Computed properties of Mo2Ru7Co (P3m1)

The starting structure is that of Ru (P6_3/mmc), with 1/10 of the Ru replaced by Co and 1/5 of the Ru replaced by Mo in one ordered arrangement.

Our DFT code relaxed the cell in r2SCAN, with our DFT code's soft PAW datasets, plane waves to 500 eV, Gaussian smearing of 0.1 eV. A copy was also relaxed with the hybrid HSE06 (our DFT code) and PBEsol (our DFT code).

Computing times, on virtual CPUs of a shared AMD EPYC server
Method | k-points | One run
r2SCAN (our DFT code) | 13×13×2 | 3.4 min on 1 CPU
PBEsol (our DFT code) | 13×13×2 | 1.8 min on 1 CPU
OFR2 (VASP) | 13×13×2 | not given
r2SCAN (our DFT code, second run) | 13×13×2 | 2.5 min on 2 CPUs
HSEsol (our DFT code) | 12×12×2 | 71 s on 16 CPUs
HSE06 (our DFT code) | 12×12×2 | 89 s on 16 CPUs
PBEsol+DMFT (w2dynamics) | 16×16×2 | not given
One run is the wall time to compute the 10-atom cell from scratch, at fixed geometry with those k-points, plus any analysis of its bands, orbitals and charges, which differs between methods. DMFT's k-points and times are for primitive cells, which can have fewer atoms, and one run covers its bands and all the iterations of its loop.

r2SCAN tends to overstate a metal's moments. HSE06 tends to make a metal's bands too wide and its moments too large, so a GGA is often nearer to measurement. The density of states is a broadened average over interpolated bands, and can be 20% or more from the value at the Fermi level itself. Bulk Mo2Ru7Co was computed with parallel spins. At its relaxed geometry under PBEsol, one antiparallel start ends within 15 meV per magnetic atom, so the true order is left open. That test may not hold for r2SCAN, which finds much larger moments.

Property | r2SCAN | HSE06 | PBEsol
Formation energy (eV/atom) | 0.092 | n/a | 0.063
Spin moment per atom (μB) | 0.12 | 0.20 | 0.04
Volume per atom (Å³) | 13.69 | n/a | 13.44
Density of states at E_F (states/eV per atom) | 0.90 | 0.68 | 0.94

It has no band gap in r2SCAN, and the states at the Fermi level are mainly Ru d. It has none in HSEsol or HSE06 either. Dynamical mean-field theory (PBEsol+DMFT in w2dynamics; U = 7.3 eV and J = 0.88 eV on Co d; U = 3.2 eV and J = 0.53 eV on Mo d; U = 4.7 eV and J = 0.62 eV on Ru d) describes the paramagnet at 600 K. Such results depend on U and J. The paramagnet is a Fermi liquid. It has a mass enhancement of 1.3 and no large unscreened d moment.

At 0 K, the machine-learned potential PET-OMat-S finds no imaginary vibration at the zone centre. In r2SCAN it is unstable against its elements.

The crystal is trigonal (P3m1). Its primitive cell in extended XYZ format, in Å:
10
Lattice="2.7123 0 0 -1.3562 2.3489 0 0 0 21.4847" pbc="T T T"
Co 0 1.566 14.017
Mo 0 1.566 1.05
Mo 1.356 0.783 11.904
Ru 1.356 0.783 3.287
Ru 0 1.566 5.43
Ru 1.356 0.783 7.534
Ru 0 1.566 9.686
Ru 1.356 0.783 16.07
Ru 0 1.566 18.15
Ru 1.356 0.783 20.294